Sc3MnBC3 (Cm)

Sc3MnBC3 was built from Sc3CoBC3 (Cm; itself made from Sc3CoC4 by substitution) by replacing Co by Mn.

PBE: plane-wave DFT (VASP), gave the structure
SevenNet-0: machine-learned potential, relaxed for itself

Computing times, on virtual CPUs of a shared server
Method | k-points | One run
PBE (VASP) | 11×9×11 | 4.2 min on 16 CPUs
SevenNet-0 | n/a | under 1 s on 1 CPU
One run is the wall time to compute the 8-atom cell from scratch, at fixed geometry with those k-points, plus any analysis of its bands, orbitals and charges, which differs between methods.

The density of states is a broadened average over interpolated bands, and can be 20% or more from the value at the Fermi level itself. The formation energy's elemental references include diamond-cubic C and antiferromagnetic fcc Mn. The spins were started parallel, and another order may lie lower.

The crystal is monoclinic (Cm). Its primitive cell in extended XYZ format, in Å:
8
Lattice="0 3.4397 0 1.5 0 -4.2357 -6.5007 -1.7199 0.0369" pbc="T T T"
B -4.557 0 -0.893
C -4.084 0 -2.328
C -0.916 1.72 -1.936
C -0.453 1.72 -3.306
Sc 0.737 0 -2.145
Sc -2.138 0 -0.771
Sc -2.842 1.72 -3.333
Mn 0 1.72 -0.003

Property | PBE | SevenNet-0
Formation energy (eV/atom) | −0.467 | −0.536
Spin moment per atom (μB) | 0.25 | n/a
Volume per atom (Å³) | 11.82 | 11.70
Bulk modulus (GPa) | n/a | 128
Density of states at E_F (states/eV per atom) | 0.51 | n/a

It has no band gap in PBE, and the states at the Fermi level are mainly Mn d and Sc d.

At 0 K, SevenNet-0 finds no imaginary vibration in a supercell of 64 atoms.